Relaxed structures: Zn2TiO4

In Zn2TiO4, one O atom in 16 (next to 1 Ti and 3 Zn) was replaced by P, S or Se. All runs used one cell of 28 atoms, in which the atoms and the lattice relaxed.

Zn2TiO4 (P4322), relaxed in r2SCAN+D3(BJ)-ATM:
{"group": "P4_322", "cell": {"a": 5.987, "c": 8.36}, "sites": [["O", "8d", 0.024, 0.2645, 0.2502], ["O", "8d", 0.265, 0.4844, 0.0166], ["Ti", "4b", 0.2376, 0.5, 0.25], ["Zn", "4a", 0, 0.2431, 0], ["Zn", "4c", 0.2533, 0.2533, 0.625]]}

P substituting for O (next to 1 Ti and 3 Zn) in Zn2TiO4 (P4322), 1 in 16, spin-polarized, relaxed in HSE06:
28
Lattice="6.172 0.0797 -0.0541 0.0791 6.0934 0.0168 -0.0757 0.0235 8.452" pbc="T T T"
O 1.788 3.028 0.101
Zn 4.733 4.611 1.023
O 2.896 1.634 1.932
Ti 1.746 3.194 1.964
Zn 1.718 6.058 2.009
O 0.292 4.502 2.059
P 6.116 1.707 2.193
O 3.113 4.565 2.277
Zn 4.242 1.554 3.413
O 1.712 3.255 4.115
Zn 6.154 4.699 4.063
Ti 3.013 4.659 4.35
O 4.508 5.92 4.319
O 1.665 5.98 4.271
O 4.467 3.239 4.452
Zn 1.467 1.619 5.239
O 3.197 4.541 6.235
O 5.968 1.706 6.313
O 6.02 4.531 6.317
Zn 4.717 6.17 6.299
O 3.132 1.717 6.438
Ti 4.735 3.18 6.351
Zn 1.574 4.609 7.338
O 1.668 0.216 8.319
O 4.421 0.197 8.335
Ti 3.058 1.509 8.294
O 4.474 3.016 8.264
Zn -0.037 1.355 8.39

P substituting for O (next to 1 Ti and 3 Zn) in Zn2TiO4 (P4322), 1 in 16, spin-polarized, relaxed in PBEsol:
28
Lattice="6.1614 0.0644 -0.0482 0.0645 6.0266 -0.0024 -0.0673 -0.0032 8.4524" pbc="T T T"
O 1.786 2.999 0.073
Zn 4.711 4.553 1.025
O 2.934 1.599 1.917
Ti 1.782 3.12 1.945
Zn 1.644 5.995 2.036
O 0.244 4.42 2.084
P 6.1 1.663 2.159
O 3.077 4.539 2.257
Zn 4.269 1.499 3.398
O 1.707 3.164 4.094
Zn 6.128 4.591 4.072
Ti 2.984 4.591 4.343
O 4.5 5.833 4.313
O 1.637 5.894 4.291
O 4.461 3.165 4.425
Zn 1.474 1.581 5.249
O 3.176 4.461 6.235
Zn 4.66 0.047 6.292
O 5.981 1.651 6.322
Ti 4.707 3.115 6.337
O 6.024 4.459 6.285
O 3.135 1.657 6.415
Zn 1.555 4.543 7.321
O 4.438 0.145 8.343
O 1.644 0.182 8.339
Ti 3.061 1.439 8.284
O 4.455 2.976 8.251
Zn -0.025 1.406 8.378

P substituting for O (next to 1 Ti and 3 Zn) in Zn2TiO4 (P4322), 1 in 16, spin-polarized, relaxed in r2SCAN:
28
Lattice="6.1615 0.0752 -0.0544 0.0746 6.0863 0.0118 -0.0761 0.0166 8.4327" pbc="T T T"
O 1.765 3.019 0.075
Zn 4.716 4.604 1.022
O 2.892 1.624 1.93
Ti 1.727 3.192 1.943
Zn 1.687 6.056 2.023
O 0.272 4.503 2.061
P 6.099 1.68 2.179
O 3.099 4.572 2.258
Zn 4.241 1.543 3.396
O 1.692 3.243 4.113
Zn 6.137 4.677 4.063
Ti 3.001 4.652 4.333
O 4.505 5.915 4.309
O 1.648 5.98 4.261
O 4.46 3.224 4.424
Zn 1.473 1.615 5.231
O 3.191 4.533 6.231
O 5.973 1.687 6.301
Ti 4.721 3.164 6.332
O 6.019 4.526 6.283
Zn 4.721 6.155 6.28
O 3.133 1.702 6.408
Zn 1.563 4.597 7.309
O 1.655 0.195 8.3
O 4.431 0.175 8.313
Ti 3.054 1.48 8.278
O 4.473 3.005 8.259
Zn -0.025 1.371 8.369

S substituting for O (next to 1 Ti and 3 Zn) in Zn2TiO4 (P4322), 1 in 16, relaxed in HSE06:
28
Lattice="6.1453 0.035 -0.019 0.0351 6.0945 -0.0075 -0.0266 -0.0105 8.4334" pbc="T T T"
O 1.711 3.005 0.108
Zn 4.689 4.576 1.022
O 2.931 1.648 1.903
Ti 1.681 3.199 1.983
O 0.248 4.44 2.066
Zn 1.671 6.057 2.069
S 6.138 1.539 2.186
O 3.051 4.536 2.238
Zn 4.249 1.537 3.381
O 1.721 3.177 4.055
Zn 6.112 4.648 4.103
O 1.66 5.899 4.308
O 4.463 5.898 4.282
O 4.48 3.196 4.415
Ti 3.01 4.611 4.35
Zn 1.518 1.57 5.24
O 3.176 4.466 6.219
Zn 4.66 0.027 6.293
O 5.976 1.658 6.303
Ti 4.705 3.099 6.342
O 5.985 4.481 6.303
O 3.168 1.661 6.436
Zn 1.547 4.571 7.335
O 4.484 2.975 8.24
O 1.67 0.187 8.326
Zn 0.01 1.439 8.348
Ti 3.083 1.432 8.339
O 4.45 0.145 8.352

S substituting for O (next to 1 Ti and 3 Zn) in Zn2TiO4 (P4322), 1 in 16, relaxed in PBEsol:
28
Lattice="6.1285 0.0341 -0.017 0.0341 6.078 -0.0089 -0.0238 -0.0125 8.3805" pbc="T T T"
O 1.699 2.997 0.085
Zn 4.673 4.565 1.016
O 2.927 1.645 1.899
Ti 1.677 3.2 1.96
O 0.221 4.42 2.058
Zn 1.665 6.039 2.063
S 6.124 1.524 2.173
O 3.051 4.537 2.217
Zn 4.245 1.528 3.358
O 1.708 3.164 4.038
Zn 6.091 4.635 4.081
Ti 2.993 4.598 4.33
O 1.642 5.896 4.283
O 4.459 5.89 4.259
O 4.469 3.185 4.371
Zn 1.522 1.568 5.203
O 3.166 4.45 6.202
Zn 4.66 0.024 6.258
O 5.979 1.641 6.267
Ti 4.693 3.082 6.303
O 5.982 4.476 6.252
O 3.162 1.657 6.376
Zn 1.534 4.56 7.284
O 4.47 2.967 8.207
O 4.454 0.127 8.302
O 1.661 0.17 8.278
Zn 0.019 1.437 8.299
Ti 3.079 1.421 8.288

S substituting for O (next to 1 Ti and 3 Zn) in Zn2TiO4 (P4322), 1 in 16, relaxed in r2SCAN:
28
Lattice="6.1391 0.0327 -0.0169 0.0327 6.0897 -0.0084 -0.0237 -0.0118 8.4102" pbc="T T T"
O 1.697 2.998 0.089
Zn 4.68 4.571 1.022
O 2.928 1.64 1.907
Ti 1.671 3.199 1.97
O 0.231 4.443 2.065
Zn 1.663 6.057 2.075
S 6.121 1.53 2.18
O 3.049 4.542 2.222
Zn 4.242 1.534 3.376
O 1.708 3.174 4.055
Zn 6.105 4.644 4.096
Ti 3.004 4.61 4.342
O 1.648 5.907 4.292
O 4.467 5.901 4.275
O 4.481 3.193 4.391
Zn 1.523 1.571 5.225
O 3.174 4.466 6.218
Zn 4.67 0.023 6.277
O 5.986 1.643 6.29
Ti 4.707 3.091 6.327
O 5.994 4.485 6.276
O 3.168 1.651 6.403
Zn 1.543 4.565 7.312
O 4.485 2.971 8.231
O 4.461 0.128 8.324
O 1.661 0.17 8.309
Zn 0.016 1.432 8.327
Ti 3.082 1.418 8.316

Se substituting for O (next to 1 Ti and 3 Zn) in Zn2TiO4 (P4322), 1 in 16, relaxed in HSE06:
28
Lattice="6.1806 0.0231 -0.0303 0.0234 6.1143 -0.006 -0.0422 -0.0083 8.4677" pbc="T T T"
O 1.725 3.015 0.105
Zn 4.719 4.585 1.007
O 2.941 1.646 1.884
Zn 1.738 6.018 1.921
Ti 1.709 3.188 1.992
O 0.245 4.403 2.074
O 3.066 4.555 2.248
Se 6.141 1.445 2.256
Zn 4.139 1.579 3.465
Zn 6.062 4.761 4.039
O 1.814 3.119 4.053
O 4.411 5.938 4.329
O 4.532 3.249 4.435
Ti 2.966 4.615 4.394
O 1.602 5.854 4.417
Zn 1.496 1.552 5.27
Zn 4.674 0.031 6.323
O 5.993 1.668 6.32
Ti 4.74 3.137 6.348
O 3.178 4.45 6.256
O 3.174 1.667 6.447
O 5.994 4.506 6.356
Zn 1.545 4.587 7.356
O 1.676 0.196 8.326
Ti 3.116 1.463 8.334
O 4.495 2.976 8.265
O 4.446 0.14 8.368
Zn 0.024 1.474 8.359

Se substituting for O (next to 1 Ti and 3 Zn) in Zn2TiO4 (P4322), 1 in 16, relaxed in PBEsol:
28
Lattice="6.1665 0.0218 -0.0279 0.022 6.1017 -0.0091 -0.039 -0.0126 8.4006" pbc="T T T"
O 1.714 3.009 0.078
Zn 4.702 4.578 1.002
O 2.934 1.642 1.877
Zn 1.739 6.004 1.92
Ti 1.696 3.194 1.962
O 0.216 4.383 2.063
Se 6.128 1.427 2.244
O 3.069 4.552 2.225
Zn 4.126 1.562 3.442
O 1.786 3.119 4.033
Zn 6.062 4.743 4.029
O 4.416 5.925 4.297
O 4.514 3.233 4.379
Ti 2.955 4.604 4.359
O 1.597 5.864 4.377
Zn 1.5 1.555 5.222
O 3.174 4.438 6.228
Zn 4.677 0.02 6.282
O 5.994 1.65 6.27
Ti 4.726 3.116 6.295
O 5.999 4.498 6.276
O 3.171 1.667 6.373
Zn 1.533 4.577 7.286
O 4.486 2.968 8.217
O 4.451 0.121 8.309
O 1.669 0.18 8.256
Zn 0.034 1.471 8.295
Ti 3.112 1.45 8.27

Se substituting for O (next to 1 Ti and 3 Zn) in Zn2TiO4 (P4322), 1 in 16, relaxed in r2SCAN:
28
Lattice="6.177 0.0249 -0.0264 0.0251 6.1145 -0.0084 -0.037 -0.0117 8.4309" pbc="T T T"
O 1.712 3.012 0.082
Zn 4.714 4.586 1.009
O 2.935 1.641 1.889
Ti 1.697 3.202 1.969
Zn 1.731 6.031 1.959
O 0.233 4.42 2.068
Se 6.122 1.459 2.242
O 3.071 4.562 2.228
Zn 4.132 1.564 3.459
O 1.781 3.141 4.053
Zn 6.089 4.739 4.053
O 4.436 5.935 4.311
O 4.52 3.237 4.405
Ti 2.978 4.619 4.373
O 1.616 5.885 4.371
Zn 1.506 1.562 5.241
O 3.185 4.462 6.245
Zn 4.69 0.021 6.298
O 6.006 1.654 6.293
Ti 4.74 3.125 6.325
O 6.015 4.508 6.3
O 3.179 1.661 6.403
Zn 1.544 4.584 7.319
O 4.5 2.976 8.241
O 4.463 0.123 8.328
O 1.672 0.179 8.297
Ti 3.114 1.443 8.303
Zn 0.034 1.459 8.318

Se substituting for O (next to 1 Ti and 3 Zn) in Zn2TiO4 (P4322), 1 in 16, relaxed in r2SCAN+D3(BJ)-ATM:
28
Lattice="6.1625 0.0263 -0.0248 0.0264 6.1024 -0.0092 -0.0348 -0.0128 8.4003" pbc="T T T"
O 1.708 3.005 0.075
Zn 4.705 4.58 1.009
O 2.924 1.637 1.887
Ti 1.693 3.198 1.957
Zn 1.717 6.02 1.967
O 0.237 4.422 2.056
Se 6.102 1.47 2.237
O 3.07 4.552 2.219
Zn 4.118 1.552 3.452
O 1.758 3.153 4.046
Zn 6.094 4.703 4.052
O 1.628 5.888 4.343
O 4.443 5.916 4.291
O 4.504 3.225 4.386
Ti 2.982 4.616 4.352
Zn 1.501 1.565 5.219
O 3.184 4.459 6.225
Zn 4.685 0.018 6.275
O 5.994 1.648 6.27
Ti 4.725 3.115 6.305
O 6.008 4.495 6.267
O 3.174 1.659 6.376
Zn 1.542 4.575 7.288
O 4.49 2.971 8.216
O 4.458 0.121 8.3
O 1.668 0.174 8.269
Ti 3.106 1.435 8.276
Zn 0.034 1.452 8.289
